Relaxed structures: TiVPt6

In TiVPt6, one V atom in 4 was replaced by Fe or Ta. All runs used one cell of 32 atoms, in which the atoms and the lattice relaxed.

Fe substituting for V in TiVPt6 (P4/mmm), 1 in 4, spin-polarized, relaxed in r2SCAN:
{"group": "I4/mmm", "cell": {"a": 7.821, "c": 15.633}, "sites": [["Fe", "2a", 0, 0, 0], ["Pt", "8f", 0.25, 0.25, 0.25], ["Pt", "8h", 0.2499, 0.2499, 0.5], ["Pt", "16n", 0, 0.2497, 0.3746], ["Pt", "16n", 0, 0.2504, 0.1256], ["Ti", "4d", 0, 0.5, 0.25], ["Ti", "4e", 0, 0, 0.2502], ["V", "2b", 0, 0, 0.5], ["V", "4c", 0, 0.5, 0]]}

Fe substituting for V in TiVPt6 (P4/mmm), 1 in 4, spin-polarized, relaxed in PBEsol:
{"group": "I4/mmm", "cell": {"a": 7.762, "c": 15.553}, "sites": [["Fe", "2a", 0, 0, 0], ["Pt", "8f", 0.25, 0.25, 0.25], ["Pt", "8h", 0.2489, 0.2489, 0.5], ["Pt", "16n", 0, 0.2493, 0.3756], ["Pt", "16n", 0, 0.2516, 0.1249], ["Ti", "4d", 0, 0.5, 0.25], ["Ti", "4e", 0, 0, 0.2495], ["V", "2b", 0, 0, 0.5], ["V", "4c", 0, 0.5, 0]]}

Ta substituting for V in TiVPt6 (P4/mmm), 1 in 4, spin-polarized, relaxed in r2SCAN:
{"group": "I4/mmm", "cell": {"a": 7.847, "c": 15.681}, "sites": [["Pt", "8f", 0.25, 0.25, 0.25], ["Pt", "8h", 0.2497, 0.2497, 0], ["Pt", "16n", 0, 0.2492, 0.1256], ["Pt", "16n", 0, 0.2506, 0.3739], ["Ta", "2a", 0, 0, 0], ["Ti", "4d", 0, 0.5, 0.25], ["Ti", "4e", 0, 0, 0.2516], ["V", "2b", 0, 0, 0.5], ["V", "4c", 0, 0.5, 0]]}

Ta substituting for V in TiVPt6 (P4/mmm), 1 in 4, spin-polarized, relaxed in PBEsol:
{"group": "I4/mmm", "cell": {"a": 7.792, "c": 15.598}, "sites": [["Pt", "8f", 0.25, 0.25, 0.25], ["Pt", "8h", 0.2494, 0.2494, 0.5], ["Pt", "16n", 0, 0.2501, 0.3747], ["Pt", "16n", 0, 0.2506, 0.1249], ["Ta", "2a", 0, 0, 0], ["Ti", "4d", 0, 0.5, 0.25], ["Ti", "4e", 0, 0, 0.2513], ["V", "2b", 0, 0, 0.5], ["V", "4c", 0, 0.5, 0]]}
